Relaxed structures: RuO2

The amount of N in RuO2 was varied, by putting it in place of one O atom in cells of 24, 12 and 6 atoms. In each cell the atoms and the lattice relaxed.

RuO2 (P42/mnm), relaxed in LDA (GPAW):
{"group": "P4_2/mnm", "cell": {"a": 4.408, "c": 3.06}, "sites": [["O", "4f", 0.1938, 0.8062, 0.5], ["Ru", "2a", 0, 0, 0]]}

N substituting for O in RuO2 (P42/mnm), 6.25% N, relaxed in r2SCAN (VASP):
{"group": "Imm2", "cell": {"a": 6.385, "b": 12.288, "c": 6.401}, "sites": [["N", "2b", 0, 0.5, 0.793], ["O", "2a", 0, 0, 0.1925], ["O", "2a", 0, 0, 0.803], ["O", "2b", 0, 0.5, 0.207], ["O", "4d", 0, 0.2495, 0.192], ["O", "4d", 0, 0.2528, 0.8063], ["O", "8e", 0.1931, 0.124, 0.5005], ["O", "8e", 0.1981, 0.3733, 0.499], ["Ru", "2a", 0, 0, 0.498], ["Ru", "2b", 0, 0.5, 0.515], ["Ru", "4d", 0, 0.1265, 0.9976], ["Ru", "4d", 0, 0.2507, 0.4996], ["Ru", "4d", 0, 0.3844, 0.0011]]}

N substituting for O in RuO2 (P42/mnm), 6.25% N, relaxed in PBEsol (VASP):
{"group": "Imm2", "cell": {"a": 6.357, "b": 12.221, "c": 6.378}, "sites": [["N", "2b", 0, 0.5, 0.7936], ["O", "2a", 0, 0, 0.1924], ["O", "2a", 0, 0, 0.8039], ["O", "2b", 0, 0.5, 0.2066], ["O", "4d", 0, 0.2493, 0.1916], ["O", "4d", 0, 0.2529, 0.8076], ["O", "8e", 0.1928, 0.1243, 0.5005], ["O", "8e", 0.1974, 0.3735, 0.4991], ["Ru", "2a", 0, 0, 0.4987], ["Ru", "2b", 0, 0.5, 0.5126], ["Ru", "4d", 0, 0.1263, 0.9982], ["Ru", "4d", 0, 0.2508, 0.4996], ["Ru", "4d", 0, 0.3844, 0.9998]]}

N substituting for O in RuO2 (P42/mnm), 6.25% N, relaxed in optB88-vdW (CP2K):
{"group": "Imm2", "cell": {"a": 6.428, "b": 12.481, "c": 6.436}, "sites": [["N", "2b", 0, 0.5, 0.7968], ["O", "2a", 0, 0, 0.193], ["O", "2a", 0, 0, 0.8047], ["O", "2b", 0, 0.5, 0.2017], ["O", "4d", 0, 0.2482, 0.193], ["O", "4d", 0, 0.252, 0.8072], ["O", "8e", 0.193, 0.1243, 0.5007], ["O", "8e", 0.1962, 0.3738, 0.4991], ["Ru", "2a", 0, 0, 0.4997], ["Ru", "2b", 0, 0.5, 0.5122], ["Ru", "4d", 0, 0.1259, 0.9988], ["Ru", "4d", 0, 0.2505, 0.4993], ["Ru", "4d", 0, 0.382, 0.998]]}

N substituting for O in RuO2 (P42/mnm), 12.5% N, relaxed in r2SCAN (VASP):
12
Lattice="0.0076 -4.5619 -3.025 -4.5619 0.0076 -3.025 4.5619 -0.0076 -3.025" pbc="T T T"
O -0.885 -3.67 -7.563
Ru -0.001 -4.553 -5.952
O 1.387 -3.181 -6.021
N -0.948 -3.607 -4.538
Ru -2.21 -2.344 -4.538
Ru 2.271 -2.271 -4.538
O 0.872 -0.872 -4.538
Ru -0.001 -4.553 -3.123
O 1.387 -3.181 -3.054
O 3.181 -1.387 -3.054
O -1.381 -1.38 -2.996
O 0.941 -0.941 -1.513

N substituting for O in RuO2 (P42/mnm), 12.5% N, relaxed in PBEsol (VASP):
12
Lattice="0.0094 -4.5522 -2.9982 -4.5522 0.0094 -2.9982 4.5522 -0.0094 -2.9982" pbc="T T T"
O -0.877 -3.666 -7.496
O 1.385 -3.176 -5.968
Ru 0 -4.543 -5.895
N -0.944 -3.599 -4.497
Ru -2.212 -2.331 -4.497
Ru 2.268 -2.268 -4.497
O 0.869 -0.869 -4.497
Ru 0 -4.543 -3.1
O 1.385 -3.176 -3.026
O -1.376 -1.376 -2.97
O 3.176 -1.385 -3.026
O 0.944 -0.944 -1.499

N substituting for O in RuO2 (P42/mnm), 12.5% N, relaxed in optB88-vdW (CP2K):
12
Lattice="0.0062 -4.5818 -3.0824 -4.5818 0.0062 -3.0824 4.5818 -0.0062 -3.0824" pbc="T T T"
O -0.882 -3.694 -7.706
Ru -0.007 -4.568 -6.083
O 1.398 -3.189 -6.143
N -0.936 -3.64 -4.624
Ru -2.228 -2.347 -4.624
Ru 2.281 -2.281 -4.624
O 0.88 -0.88 -4.624
Ru -0.007 -4.568 -3.164
O 1.398 -3.189 -3.104
O -1.393 -1.392 -3.061
O 3.189 -1.398 -3.104
O 0.931 -0.931 -1.541

N substituting for O in RuO2 (P42/mnm), 25% N, relaxed in r2SCAN (VASP):
6
Lattice="0 0 3.0583 4.5311 0.0052 0 0.0052 4.5311 0" pbc="T T T"
Ru 4.484 0.052 0
O 1.382 1.381 0
O 3.155 3.155 0
N 3.636 0.9 1.529
Ru 2.315 2.222 1.529
O 0.9 3.636 1.529

N substituting for O in RuO2 (P42/mnm), 25% N, relaxed in PBEsol (VASP):
6
Lattice="0 0 3.0402 4.5144 0.0034 0 0.0034 4.5144 0" pbc="T T T"
Ru 4.467 0.051 0
O 1.379 1.378 0
O 3.14 3.139 0
N 3.629 0.889 1.52
Ru 2.301 2.217 1.52
O 0.894 3.624 1.52

N substituting for O in RuO2 (P42/mnm), 25% N, relaxed in LDA (GPAW):
6
Lattice="0 0 3.0069 4.4604 -0.0028 0 -0.0028 4.4604 0" pbc="T T T"
Ru 4.414 0.044 0
O 1.36 1.361 0
O 3.097 3.097 0
N 3.584 0.874 1.503
Ru 2.271 2.186 1.503
O 0.879 3.579 1.503

N substituting for O in RuO2 (P42/mnm), 25% N, relaxed in optB88-vdW (CP2K):
6
Lattice="0 0 3.0934 4.5702 0.0062 0 0.0062 4.5702 0" pbc="T T T"
Ru 4.525 0.052 0
O 1.396 1.396 0
O 3.181 3.18 0
N 3.673 0.903 1.547
Ru 2.33 2.246 1.547
O 0.906 3.67 1.547
